Relaxed structures from a DFT study of interstitial Si in HfO2 (Pca21)

They can include metastable forms and reference structures, such as a clean host or a free molecule. Learned potentials proposed many of the starting structures, and made any amorphous part.

A periodic cell (Hf32O64Si, charge -3, atomic moments summing to 0.7 μB), relaxed in r2SCAN:
97
Lattice="10.4923 0 0 5.2462 -10.0601 0 5.2462 0 -10.1175" pbc="T T T"
Hf 15.942 -3.826 -10.103
Hf 10.612 -8.733 -9.998
Hf 10.6 -3.724 -10.03
O 12.749 -8.265 -9.923
Hf 13.815 -6.305 -9.77
O 19.71 -9.86 -8.885
O 9.275 -4.797 -8.854
O 11.875 -0.204 -8.886
O 14.506 -9.882 -8.839
O 17.207 -5.212 -8.842
O 12.023 -5.065 -8.81
O 6.561 -0.299 -8.826
O 14.649 -4.707 -8.708
O 8.636 -7.235 -8.436
O 8.608 -2.164 -8.352
O 16.419 -7.92 -8.317
O 5.99 -2.85 -8.276
O 11.221 -2.788 -8.261
O 13.837 -2.131 -8.303
O 11.075 -8.042 -8
O 13.842 -7.082 -7.85
Hf 10.385 -6.176 -7.658
Hf 12.903 -8.894 -7.626
Hf 18.199 -8.899 -7.642
Hf 7.727 -3.811 -7.581
Hf 5.076 -1.149 -7.585
Hf 10.309 -1.135 -7.563
Hf 15.698 -6.208 -7.473
Hf 13.013 -3.801 -7.534
O 9.089 -9.842 -6.363
O 9.134 -4.817 -6.351
O 11.752 -0.166 -6.377
O 14.342 -9.844 -6.324
O 11.731 -5.196 -6.344
O 6.528 -5.147 -6.305
O 14.394 -4.798 -6.291
O 6.49 -0.205 -6.302
O 7.189 -7.826 -5.913
O 12.448 -7.919 -5.761
O 9.824 -7.146 -5.793
O 7.213 -2.816 -5.77
O 4.56 -2.177 -5.803
O 9.813 -2.142 -5.775
O 12.434 -2.841 -5.724
O 15.168 -7.127 -5.622
Hf 13.294 -6.202 -5.179
Hf 15.989 -8.93 -5.051
Hf 10.701 -8.848 -5.071
Hf 8.08 -6.195 -5.09
Hf 10.689 -3.826 -5.055
Hf 5.452 -3.818 -5.033
Hf 8.051 -1.119 -5.007
Hf 13.317 -1.114 -5.005
O 9.427 -9.979 -3.906
O 11.829 -0.329 -3.865
O 14.576 -9.837 -3.784
O 6.706 -5.201 -3.806
O 11.918 -5.222 -3.834
O 9.295 -4.805 -3.798
O 14.522 -4.795 -3.809
O 6.749 -0.129 -3.758
O 13.739 -7.205 -3.458
O 6.053 -7.915 -3.365
O 8.623 -7.189 -3.383
O 11.211 -7.862 -3.267
O 6 -2.804 -3.28
O 11.182 -2.895 -3.208
O 3.349 -2.192 -3.244
O 8.603 -2.186 -3.239
Hf 4.95 -6.353 -2.724
Hf 10.321 -6.185 -2.598
Hf 12.945 -3.863 -2.55
Hf 5.086 -1.135 -2.568
Hf 7.711 -3.857 -2.5
Hf 10.367 -1.12 -2.524
Hf 13.006 -8.777 -2.417
Hf 7.675 -8.367 -2.004
O 6.092 -4.971 -1.402
O 6.404 -10.057 -1.252
O 14.238 -10.028 -1.309
O 9.057 -9.904 -1.31
O 11.643 -5.227 -1.266
O 3.69 -4.909 -1.264
O 6.429 -0.194 -1.266
O 14.508 -7.563 -1.202
O 9.104 -4.842 -1.195
O 9.637 -7.436 -1.009
O 12.189 -7.844 -0.686
O 7.16 -2.859 -0.712
O 1.913 -2.799 -0.744
O 9.817 -2.177 -0.683
O 4.514 -2.139 -0.728
Si 6.419 -6.508 -0.633
Hf 10.633 -8.983 -0.027
Hf 13.256 -6.218 -0.033
Hf 8.045 -1.199 -0.01
Hf 2.73 -1.086 -0.028

A periodic cell (Hf32O64Si, charge +1, atomic moments summing to 0.8 μB), relaxed in r2SCAN:
97
Lattice="10.4923 0 0 5.2462 -10.0601 0 5.2462 0 -10.1175" pbc="T T T"
Hf 10.649 -8.892 -10.112
Hf 13.236 -6.253 -10.063
Hf 10.655 -3.835 -10.103
Hf 13.277 -1.197 -10.091
Hf 8.056 -1.127 -10.105
Hf 18.616 -6.127 -10.043
Hf 15.943 -3.787 -10.016
O 14.528 -9.851 -8.854
O 19.757 -9.874 -8.86
O 14.527 -4.843 -8.908
O 6.644 -0.182 -8.869
O 11.898 -0.193 -8.864
O 11.903 -5.215 -8.831
O 17.172 -5.206 -8.765
O 9.313 -4.84 -8.808
O 11.198 -7.893 -8.312
O 16.452 -7.892 -8.325
O 8.588 -7.211 -8.255
O 13.804 -7.188 -8.252
O 5.976 -2.84 -8.27
O 11.213 -2.842 -8.298
O 8.577 -2.162 -8.296
O 13.838 -2.192 -8.318
Hf 12.933 -8.9 -7.583
Hf 18.176 -8.897 -7.596
Hf 15.581 -6.202 -7.63
Hf 12.929 -3.85 -7.592
Hf 5.063 -1.159 -7.581
Hf 10.326 -1.172 -7.596
Hf 10.325 -6.234 -7.538
Hf 7.725 -3.849 -7.546
O 9.071 -9.886 -6.35
O 14.341 -4.829 -6.362
O 6.468 -0.211 -6.356
O 14.328 -9.89 -6.333
O 6.434 -5.242 -6.311
O 11.713 -5.244 -6.302
O 9.078 -4.87 -6.313
O 11.697 -0.205 -6.333
O 7.138 -7.924 -5.766
O 12.368 -7.897 -5.798
O 15.035 -7.213 -5.795
O 12.394 -2.878 -5.778
O 4.523 -2.17 -5.781
O 9.79 -2.232 -5.79
O 9.747 -7.219 -5.721
O 7.146 -2.917 -5.739
Hf 13.319 -6.212 -5.153
Hf 10.637 -8.928 -5.091
Hf 15.888 -8.906 -5.064
Hf 7.935 -6.186 -5.127
Hf 5.36 -3.887 -5.055
Hf 8.053 -1.242 -5.112
Hf 13.263 -1.17 -5.083
Hf 10.688 -3.885 -5.029
O 6.618 -0.411 -3.866
O 14.525 -9.958 -3.829
O 9.191 -9.847 -3.829
O 6.576 -5.228 -3.8
O 12.058 -5.185 -3.804
O 14.521 -4.905 -3.791
O 9.088 -4.771 -3.83
O 11.86 -0.221 -3.804
O 13.642 -7.32 -3.295
O 3.301 -2.14 -3.271
O 11.181 -8.277 -3.238
O 5.849 -7.924 -3.234
O 8.373 -7.09 -3.182
O 5.828 -2.882 -3.223
O 11.181 -2.916 -3.24
O 8.543 -2.16 -3.219
Hf 12.993 -9.216 -2.618
Si 9.458 -5.937 -2.615
Hf 7.626 -8.92 -2.532
Hf 5.011 -6.21 -2.477
Hf 7.524 -3.775 -2.549
Hf 13.001 -3.781 -2.465
Hf 10.34 -1.242 -2.519
Hf 5.022 -1.132 -2.544
Hf 11.77 -6.629 -2.307
O 8.875 -4.943 -1.366
O 14.344 -9.927 -1.256
O 9.069 -9.843 -1.29
O 6.38 -5.229 -1.251
O 1.199 -0.171 -1.287
O 6.477 -0.23 -1.286
O 3.899 -4.703 -1.207
O 11.777 -5.048 -1.073
O 12.409 -7.884 -0.765
O 7.146 -7.908 -0.716
O 4.535 -7.199 -0.684
O 7.14 -2.863 -0.708
O 1.899 -2.736 -0.729
O 9.76 -2.217 -0.724
O 4.54 -2.12 -0.715
O 9.789 -7.197 -0.649
Hf 10.641 -8.88 -0.008

A periodic cell (Hf64O128Si, charge +2), relaxed in r2SCAN:
193
Lattice="0 10.0601 10.1175 0 10.0601 -10.1175 -10.4923 10.0601 0" pbc="T T T"
O -1.212 10.258 -8.849
O -3.841 14.903 -8.841
O -6.475 15.273 -8.835
O -9.09 19.929 -8.848
O -1.919 12.917 -8.261
O -7.17 17.94 -8.282
Hf -0.175 8.885 -7.575
Hf -2.799 11.22 -7.57
Hf -5.416 13.919 -7.583
Hf -8.063 16.265 -7.573
O -1.42 10.231 -6.319
O -4.042 14.888 -6.312
O -6.651 15.301 -6.323
O -9.288 19.931 -6.321
O -0.712 7.87 -5.751
O -3.34 12.216 -5.761
O -5.956 12.917 -5.755
O -0.712 12.912 -5.772
O -3.336 17.249 -5.775
O -8.597 17.266 -5.762
O -5.96 17.949 -5.758
O -8.586 22.281 -5.768
Hf -5.062 11.227 -5.065
Hf -7.657 13.935 -5.114
Hf -2.458 13.914 -5.056
Hf -7.704 18.967 -5.067
Hf -2.469 8.88 -5.049
Hf -10.299 16.289 -5.015
Hf -5.072 16.256 -5.036
Hf -10.337 21.293 -5.039
O -1.425 5.317 -3.838
O -3.855 9.878 -3.792
O -6.469 10.218 -3.811
O -1.228 10.249 -3.791
O -3.819 14.892 -3.78
O -8.907 14.972 -3.756
O -6.395 15.214 -3.776
O -1.233 15.262 -3.795
O -9.099 19.914 -3.79
O -3.868 19.913 -3.791
O -6.488 20.314 -3.794
O -9.111 24.944 -3.767
O -1.936 17.944 -3.253
O -7.151 17.977 -3.269
O -1.966 7.926 -3.215
O -4.615 12.219 -3.229
O -7.368 12.883 -3.178
O -1.946 12.907 -3.243
O -9.802 17.245 -3.211
O -4.552 17.258 -3.232
O -9.812 22.281 -3.236
O -7.204 22.979 -3.231
Si -1.087 4.145 -2.649
Hf -8 10.926 -2.593
Hf -2.978 6.315 -2.536
Hf -5.431 8.885 -2.497
Hf -0.194 8.896 -2.517
Hf -2.812 11.233 -2.517
Hf -5.4 13.919 -2.48
Hf -0.19 13.911 -2.513
Hf -2.799 16.254 -2.525
Hf -5.413 18.963 -2.529
Hf -8.068 21.291 -2.519
Hf -7.982 16.4 -2.448
Hf -9.283 13.515 -2.306
O -1.649 5.102 -1.378
O -4.051 9.874 -1.255
O -1.432 10.235 -1.261
O -4.042 14.902 -1.259
O -1.432 15.274 -1.259
O -9.309 19.945 -1.261
O -4.034 19.94 -1.269
O -6.658 20.322 -1.267
O -6.654 10.221 -1.238
O -6.639 15.291 -1.23
O -9.317 24.95 -1.238
O -6.724 25.324 -1.247
O -9.176 15.041 -1.065
O -8.566 12.298 -0.775
O -0.689 2.854 -0.671
O -3.386 7.231 -0.727
O -0.739 7.846 -0.723
O -5.975 7.874 -0.714
O -3.341 12.233 -0.713
O -5.949 12.926 -0.665
O -0.723 12.911 -0.706
O -3.329 17.267 -0.712
O -8.579 17.364 -0.702
O -5.963 17.949 -0.733
O -0.715 17.951 -0.709
O -8.589 22.285 -0.7
O -3.338 22.285 -0.716
O -5.975 22.979 -0.686
O -8.588 27.307 -0.68
Hf -5.126 6.19 0.027
Hf -7.707 8.849 0.047
Hf -2.465 8.888 0.009
Hf -10.348 11.234 0.011
Hf -5.071 11.227 0.025
Hf -2.453 13.914 0.02
Hf -5.048 16.292 0.011
Hf -2.45 18.949 0.011
Hf -7.687 19.01 0.026
Hf -10.331 21.303 0.015
Hf -5.086 21.308 0.007
Hf -7.727 23.972 0.023
Hf -10.337 26.319 0.011
Hf -2.483 3.796 0.074
Hf -10.281 16.349 0.115
Hf -7.586 13.968 0.176
O -1.194 5.208 1.215
O -3.837 9.865 1.272
O -6.461 10.241 1.278
O -1.225 10.246 1.264
O -3.819 14.912 1.272
O -6.408 15.282 1.313
O -1.21 15.274 1.272
O -9.086 19.947 1.27
O -3.837 19.939 1.264
O -6.455 20.329 1.273
O -9.096 24.958 1.299
O -9.034 14.926 1.372
O -4.547 7.2 1.827
O -1.908 7.868 1.798
O -9.764 12.248 1.794
O -4.536 12.224 1.818
O -1.926 12.92 1.838
O -9.767 17.287 1.848
O -4.529 17.279 1.807
O -7.163 17.957 1.818
O -1.914 17.96 1.818
O -9.803 22.291 1.838
O -4.532 22.304 1.811
O -9.794 27.324 1.829
O -7.136 12.903 1.871
O -7.175 22.989 1.856
Hf -0.159 3.86 2.549
Hf -2.808 6.205 2.541
Hf -0.194 8.907 2.545
Hf -2.804 11.225 2.534
Hf -2.787 16.285 2.529
Hf -5.417 18.956 2.525
Hf -5.417 8.878 2.553
Hf -8.06 11.212 2.552
Hf -5.393 13.888 2.571
Hf -0.184 13.917 2.558
Hf -8.018 16.287 2.603
Hf -8.052 21.305 2.552
O -1.417 5.216 3.778
O -4.043 9.869 3.803
O -1.425 10.236 3.784
O -6.664 10.253 3.799
O -9.299 14.898 3.842
O -4.04 14.908 3.78
O -6.662 15.259 3.816
O -1.416 15.277 3.784
O -9.281 19.925 3.778
O -4.037 19.919 3.794
O -6.653 20.315 3.796
O -9.283 24.951 3.846
O -0.715 7.89 4.348
O -3.363 12.231 4.334
O -5.973 17.923 4.308
O -5.951 12.928 4.379
O -0.756 12.911 4.387
O -8.591 17.237 4.376
O -3.347 17.25 4.356
O -8.601 22.295 4.374
Hf -2.547 13.949 4.965
Hf -5.125 16.238 5.046
Hf -7.69 18.905 5.021
Hf -10.355 21.262 5.029
Hf -2.471 8.88 5.06
Hf -5.103 11.23 5.081
Hf -7.732 13.909 5.09
Hf -10.352 16.252 5.092
O -1.284 10.259 6.308
O -3.935 14.901 6.304
O -6.511 15.297 6.336
O -9.118 19.744 6.274
O -4.626 17.29 6.827
O -4.593 12.196 6.904
O -2.125 13.035 6.908
O -9.841 17.212 6.924
O -7.197 17.966 6.898
O -9.828 21.938 6.896
Hf -0.211 8.867 7.584
Hf -2.842 11.194 7.6
Hf -5.466 13.915 7.6
Hf -8.073 16.262 7.608
O -9.264 19.913 8.848
O -1.423 10.243 8.85
O -4.154 14.935 8.858

A periodic cell (Hf64O128Si, charge +4), relaxed in r2SCAN:
193
Lattice="0 10.0601 10.1175 0 10.0601 -10.1175 -10.4923 10.0601 0" pbc="T T T"
O -3.83 14.908 -8.86
O -1.032 10.124 -8.816
O -6.444 15.307 -8.845
O -1.914 12.861 -8.359
O -7.111 17.996 -8.3
Hf -5.422 13.909 -7.584
Hf -8.014 16.262 -7.578
Hf -2.812 11.249 -7.536
Hf -0.265 8.758 -7.446
O -9.34 20.006 -6.446
O -1.485 10.193 -6.28
O -4.053 14.905 -6.325
O -6.681 15.279 -6.322
O -8.656 17.311 -5.86
O -3.369 12.224 -5.772
O -5.964 12.913 -5.775
O -0.776 12.886 -5.801
O -3.345 17.269 -5.799
O -5.959 17.924 -5.825
O -0.769 7.826 -5.724
O -8.698 22.35 -5.581
Hf -7.696 13.895 -5.054
Hf -2.472 13.913 -5.052
Hf -5.083 16.265 -5.066
Hf -7.695 18.905 -5.068
Hf -2.53 8.848 -5.017
Hf -5.102 11.225 -5.048
Hf -10.32 16.212 -5.024
Hf -10.429 21.284 -5.017
O -9.113 19.905 -3.861
O -1.211 5.204 -3.785
O -3.872 9.853 -3.785
O -1.253 10.212 -3.782
O -9.073 14.897 -3.789
O -3.861 14.871 -3.784
O -6.449 15.257 -3.805
O -1.238 15.259 -3.791
O -3.856 19.926 -3.793
O -6.477 20.292 -3.83
O -9.105 24.936 -3.789
O -6.482 10.238 -3.739
O -1.897 12.878 -3.297
O -9.769 17.247 -3.253
O -4.543 17.253 -3.263
O -7.157 17.922 -3.305
O -1.942 17.928 -3.255
O -7.152 22.962 -3.28
O -1.926 7.874 -3.224
O -4.529 12.211 -3.241
O -7.15 12.897 -3.237
O -9.835 22.231 -3.188
Hf -8.108 11.196 -2.654
Hf -2.754 11.202 -2.586
Hf -5.386 13.911 -2.591
Hf -0.194 3.849 -2.527
Hf -2.794 6.194 -2.511
Hf -5.421 8.849 -2.516
Hf -0.159 8.876 -2.538
Hf -0.174 13.886 -2.516
Hf -8.033 16.276 -2.541
Hf -2.813 16.256 -2.532
Hf -5.414 18.949 -2.532
Hf -8.05 21.274 -2.549
O -1.413 5.208 -1.261
O -3.992 9.85 -1.262
O -1.391 10.247 -1.258
O -9.286 14.892 -1.261
O -6.62 15.206 -1.295
O -1.406 15.291 -1.27
O -9.261 19.9 -1.291
O -4.056 19.916 -1.254
O -6.657 20.292 -1.286
O -9.28 24.942 -1.269
O -6.928 10.286 -1.156
O -4.06 14.864 -1.25
O -1.483 20.316 -1.213
O -3.185 12.335 -0.836
O -5.959 17.904 -0.759
O -8.616 27.288 -0.823
O -0.662 2.854 -0.723
O -3.33 7.204 -0.724
O -5.981 7.9 -0.724
O -0.667 7.873 -0.735
O -8.477 12.26 -0.697
O -0.658 12.946 -0.693
O -8.544 17.213 -0.713
O -3.333 17.243 -0.721
O -0.738 17.919 -0.749
O -8.542 22.28 -0.741
O -3.343 22.312 -0.75
O -5.949 22.978 -0.712
O -6.038 12.57 -0.568
Hf -2.456 3.847 0.003
Hf -5.056 6.185 0.002
Hf -7.733 8.664 0.046
Hf -2.364 8.83 0.013
Hf -2.375 13.985 0.019
Hf -7.764 14.129 -0.024
Hf -10.332 16.268 0.02
Hf -5.043 16.278 0.005
Hf -7.68 18.937 -0.007
Hf -2.441 18.924 0.017
Hf -10.282 21.291 -0.008
Hf -5.061 21.293 0.011
Hf -7.701 23.967 0.005
Hf -10.326 26.315 -0.036
Hf -10.375 11.245 0.058
Hf -4.566 11.27 0.087
Si -7.236 11.421 0.182
O -8.495 10.421 0.978
O -6.149 10.348 1.093
O -1.207 5.197 1.266
O -3.615 9.915 1.329
O -1.103 10.244 1.296
O -9.065 14.922 1.288
O -3.802 14.911 1.271
O -6.452 15.183 1.253
O -1.165 15.308 1.282
O -9.024 19.937 1.251
O -3.761 19.951 1.283
O -6.415 20.283 1.264
O -9.065 25.036 1.27
O -7.221 12.658 1.493
O -9.645 27.557 1.617
O -4.508 7.247 1.774
O -1.86 7.844 1.787
O -4.379 12.307 1.842
O -1.857 12.925 1.784
O -9.761 17.261 1.802
O -4.537 17.252 1.803
O -7.138 17.915 1.796
O -1.924 17.892 1.833
O -9.736 22.315 1.791
O -4.539 22.292 1.818
O -7.157 22.987 1.81
O -9.815 12.255 1.912
Hf -2.793 6.202 2.532
Hf -5.354 8.903 2.531
Hf -0.135 8.872 2.54
Hf -5.363 13.928 2.532
Hf -0.143 13.904 2.533
Hf -5.407 18.937 2.538
Hf -8.024 21.291 2.531
Hf -0.213 3.859 2.56
Hf -2.662 11.283 2.642
Hf -2.799 16.236 2.556
Hf -8.047 16.298 2.574
Hf -8.071 11.415 2.889
O -6.688 10.172 3.739
O -1.44 5.206 3.8
O -4.046 9.896 3.807
O -1.396 10.209 3.841
O -9.292 14.887 3.804
O -4.069 14.857 3.799
O -6.643 15.248 3.784
O -1.419 15.251 3.81
O -9.274 19.928 3.784
O -4.073 19.917 3.814
O -6.666 20.297 3.814
O -9.278 24.972 3.793
O -6.168 12.748 4.084
O -0.715 7.865 4.338
O -0.75 12.858 4.291
O -8.584 17.245 4.348
O -3.359 17.229 4.339
O -5.971 17.923 4.328
O -3.371 12.252 4.38
O -8.589 22.279 4.357
Hf -2.459 8.855 5.089
Hf -5.084 11.22 5.067
Hf -2.45 13.911 5.097
Hf -7.703 13.98 5.11
Hf -10.359 16.257 5.077
Hf -5.084 16.261 5.066
Hf -7.696 18.923 5.055
Hf -10.334 21.265 5.054
O -3.836 14.918 6.323
O -6.46 15.258 6.315
O -9.106 19.893 6.289
O -1.222 10.248 6.355
O -4.557 12.242 6.83
O -1.917 12.91 6.878
O -9.799 17.251 6.855
O -4.549 17.282 6.862
O -7.155 17.931 6.867
O -9.79 22.299 6.857
Hf -0.201 8.87 7.606
Hf -2.808 11.217 7.599
Hf -5.417 13.896 7.621
Hf -8.054 16.233 7.558
O -9.423 19.996 8.84
O -4.037 14.904 8.853
O -6.665 15.28 8.85

A periodic cell (Hf64O128Si), relaxed in r2SCAN:
193
Lattice="0 10.0601 10.1175 0 10.0601 -10.1175 -10.4923 10.0601 0" pbc="T T T"
O -3.828 14.919 -8.873
O -6.453 15.28 -8.864
O -1.262 10.254 -8.847
O -9.265 19.661 -8.741
O -1.926 12.931 -8.286
O -7.178 17.906 -8.269
Hf -2.803 11.23 -7.583
Hf -5.412 13.921 -7.605
Hf -8.068 16.232 -7.573
Hf -0.228 8.83 -7.537
O -1.434 10.23 -6.311
O -4.035 14.907 -6.342
O -6.651 15.28 -6.335
O -9.294 19.948 -6.291
O -3.33 12.232 -5.775
O -5.941 12.917 -5.816
O -0.705 12.915 -5.78
O -8.574 17.257 -5.76
O -3.334 17.27 -5.8
O -5.95 17.96 -5.764
O -0.715 7.87 -5.711
O -8.59 22.286 -5.721
Hf -5.072 11.248 -5.053
Hf -7.685 13.919 -5.08
Hf -2.444 13.911 -5.064
Hf -5.074 16.27 -5.066
Hf -7.703 18.96 -5.056
Hf -2.463 8.882 -5.031
Hf -10.307 16.246 -5.037
Hf -10.328 21.292 -5.033
O -1.18 5.198 -3.773
O -3.839 9.873 -3.788
O -6.462 10.235 -3.772
O -1.217 10.245 -3.779
O -9.057 14.89 -3.784
O -3.822 14.919 -3.822
O -6.46 15.301 -3.81
O -1.206 15.275 -3.803
O -9.081 19.927 -3.78
O -3.831 19.934 -3.793
O -6.455 20.317 -3.797
O -9.071 24.959 -3.806
O -4.516 12.248 -3.264
O -7.107 12.895 -3.347
O -1.911 12.919 -3.254
O -4.536 17.269 -3.256
O -1.918 17.953 -3.267
O -1.928 7.883 -3.223
O -9.788 17.257 -3.234
O -7.165 17.964 -3.239
O -9.797 22.282 -3.222
O -7.176 22.993 -3.228
Hf -8.106 11.238 -2.787
Hf -5.382 13.948 -2.564
Hf -0.137 3.832 -2.49
Hf -2.778 6.191 -2.504
Hf -5.408 8.849 -2.516
Hf -0.171 8.882 -2.517
Hf -2.793 11.234 -2.531
Hf -0.16 13.918 -2.528
Hf -8.037 16.274 -2.526
Hf -2.781 16.267 -2.544
Hf -5.42 18.95 -2.526
Hf -8.043 21.3 -2.521
O -1.407 5.193 -1.254
O -4.082 9.907 -1.259
O -1.425 10.247 -1.261
O -9.268 14.943 -1.257
O -3.976 14.945 -1.304
O -1.386 15.301 -1.275
O -6.619 15.352 -1.271
O -9.293 19.939 -1.265
O -4.04 19.942 -1.267
O -6.661 20.317 -1.267
O -9.271 24.956 -1.273
O -6.77 10.504 -1.192
O -8.566 12.413 -1.065
O -5.76 13.11 -0.754
O -0.668 2.814 -0.692
O -3.35 7.226 -0.728
O -5.997 7.946 -0.725
O -0.713 7.883 -0.714
O -3.267 12.254 -0.72
O -0.686 12.939 -0.714
O -8.569 17.284 -0.712
O -3.318 17.281 -0.738
O -5.932 17.974 -0.701
O -0.703 17.951 -0.712
O -8.565 22.288 -0.706
O -3.316 22.29 -0.711
O -5.943 22.987 -0.72
O -8.603 27.304 -0.708
Hf -2.436 3.836 0.016
Hf -5.087 6.222 -0.009
Hf -2.453 8.899 0.009
Si -7.598 11.474 -0.012
Hf -2.431 13.958 -0.007
Hf -10.308 16.27 0.005
Hf -5.036 16.285 -0.017
Hf -7.69 18.957 0.005
Hf -2.46 18.955 0.001
Hf -10.317 21.303 0.004
Hf -5.074 21.298 -0.002
Hf -7.691 23.979 -0.005
Hf -10.328 26.316 0.008
Hf -7.786 8.829 0.113
Hf -10.315 11.143 0.063
Hf -4.962 11.347 0.056
Hf -7.588 14.029 0.081
O -6.396 10.149 1.244
O -9.068 19.938 1.245
O -1.195 5.216 1.266
O -3.781 9.92 1.277
O -1.186 10.245 1.264
O -9.071 14.91 1.265
O -3.828 14.914 1.258
O -6.429 15.325 1.276
O -1.224 15.27 1.26
O -3.847 19.929 1.266
O -6.448 20.318 1.266
O -9.084 24.926 1.255
O -4.538 7.217 1.792
O -1.917 7.881 1.797
O -9.824 12.2 1.826
O -1.921 12.919 1.795
O -9.775 17.26 1.811
O -4.535 17.268 1.812
O -1.935 17.933 1.807
O -7.168 17.963 1.834
O -9.79 22.284 1.827
O -4.532 22.3 1.798
O -7.161 22.982 1.804
O -4.558 12.257 1.862
O -9.842 27.216 1.877
O -7.236 13.125 2.202
Hf -0.17 3.859 2.537
Hf -2.79 6.197 2.521
Hf -0.165 8.874 2.511
Hf -0.177 13.916 2.522
Hf -8.035 16.267 2.544
Hf -2.8 16.256 2.543
Hf -5.412 18.952 2.529
Hf -8.032 21.291 2.52
Hf -5.397 8.874 2.56
Hf -8.096 11.243 2.562
Hf -2.769 11.252 2.557
Hf -5.416 13.949 2.608
O -9.281 19.922 3.744
O -1.412 5.215 3.787
O -4.032 9.878 3.798
O -1.416 10.231 3.779
O -6.658 10.268 3.783
O -9.283 14.911 3.791
O -4.011 14.915 3.819
O -6.624 15.349 3.83
O -1.405 15.278 3.802
O -4.048 19.946 3.796
O -6.661 20.312 3.8
O -9.279 24.934 3.801
O -0.706 7.884 4.331
O -0.725 12.904 4.301
O -8.578 17.258 4.338
O -3.333 17.273 4.343
O -8.564 22.266 4.346
O -3.309 12.231 4.364
O -5.934 17.96 4.352
O -5.885 12.975 4.463
Hf -7.681 13.916 5.042
Hf -7.68 18.916 5.03
Hf -10.354 21.27 4.983
Hf -2.456 8.883 5.059
Hf -5.066 11.238 5.081
Hf -2.433 13.92 5.086
Hf -10.323 16.263 5.063
Hf -5.068 16.269 5.076
O -9.121 19.887 6.229
O -1.213 10.257 6.306
O -3.817 14.921 6.334
O -6.452 15.291 6.339
O -9.807 22.3 6.746
O -4.531 12.23 6.894
O -1.905 12.922 6.892
O -9.793 17.252 6.873
O -4.539 17.278 6.883
O -7.173 17.952 6.868
Hf -0.186 8.881 7.58
Hf -2.787 11.235 7.595
Hf -5.419 13.919 7.589
Hf -8.047 16.255 7.587
O -1.424 10.224 8.845
O -9.295 19.958 8.775
O -4.042 14.915 8.853
O -6.654 15.299 8.855
